Relaxed structures: InGa3As3Sb

In InGa3As3Sb, a fraction x of the Ga atoms was replaced by Al. Every composition used one cell of 8 atoms with 3 of these sites, and the atoms and the lattice relaxed.

InAlGa2As3Sb (Cm), relaxed in PBEsol:
{"group": "Cm", "cell": {"a": 13.821, "b": 4.168, "c": 7.207, "beta": 99.82}, "sites": [["Al", "2a", 0.0062, 0, 0.017], ["As", "2a", 0.1876, 0, 0.0675], ["As", "2a", 0.1948, 0.5, 0.5606], ["As", "2a", 0.4311, 0.5, 0.2967], ["Ga", "2a", 0.2425, 0, 0.751], ["Ga", "2a", 0.2504, 0.5, 0.2457], ["In", "2a", 0.0022, 0.5, 0.487], ["Sb", "2a", 0.4354, 0, 0.8245]]}
